Relaxed structures: PdNi

In PdNi, a fraction x of the Pd atoms was replaced by Cu. Every composition used one cell of 8 atoms with 4 of these sites, and the atoms and the lattice relaxed.

PdNi (R-3m), spin-polarized, relaxed in r2SCAN:
{"group": "R-3m", "cell": {"a": 2.682, "c": 12.649}, "sites": [["Ni", "3a", 0, 0, 0], ["Pd", "3b", 0, 0, 0.5]]}

PdNi (R-3m), spin-polarized, relaxed in HSE06:
{"group": "R-3m", "cell": {"a": 2.692, "c": 12.856}, "sites": [["Ni", "3a", 0, 0, 0], ["Pd", "3b", 0, 0, 0.5]]}

CuPd3Ni4 (R-3m), spin-polarized, relaxed in PBEsol:
{"group": "R-3m", "cell": {"a": 5.209, "c": 12.532}, "sites": [["Cu", "3a", 0, 0, 0], ["Ni", "3b", 0, 0, 0.5], ["Ni", "9d", 0, 0.5, 0.5], ["Pd", "9e", 0, 0.5, 0]]}

CuPdNi2 (P2/m), spin-polarized, relaxed in r2SCAN:
{"group": "P2/m", "cell": {"a": 4.409, "b": 2.604, "c": 4.421, "beta": 108.77}, "sites": [["Cu", "1g", 0.5, 0, 0.5], ["Ni", "1a", 0, 0, 0], ["Ni", "1e", 0.5, 0.5, 0], ["Pd", "1f", 0, 0.5, 0.5]]}

CuPdNi2 (P2/m), spin-polarized, relaxed in PBEsol:
{"group": "P2/m", "cell": {"a": 4.378, "b": 2.59, "c": 4.393, "beta": 108.73}, "sites": [["Cu", "1g", 0.5, 0, 0.5], ["Ni", "1a", 0, 0, 0], ["Ni", "1e", 0.5, 0.5, 0], ["Pd", "1f", 0, 0.5, 0.5]]}

Cu3PdNi4 (R-3m), spin-polarized, relaxed in PBEsol:
{"group": "R-3m", "cell": {"a": 5.026, "c": 12.386}, "sites": [["Cu", "9e", 0, 0.5, 0], ["Ni", "3b", 0, 0, 0.5], ["Ni", "9d", 0, 0.5, 0.5], ["Pd", "3a", 0, 0, 0]]}

CuNi (R-3m), spin-polarized, relaxed in r2SCAN:
{"group": "R-3m", "cell": {"a": 2.479, "c": 12.237}, "sites": [["Cu", "3b", 0, 0, 0.5], ["Ni", "3a", 0, 0, 0]]}

CuNi (R-3m), spin-polarized, relaxed in HSE06 (doubtful):
{"group": "R-3m", "cell": {"a": 2.539, "c": 12.645}, "sites": [["Cu", "3b", 0, 0, 0.5], ["Ni", "3a", 0, 0, 0]]}
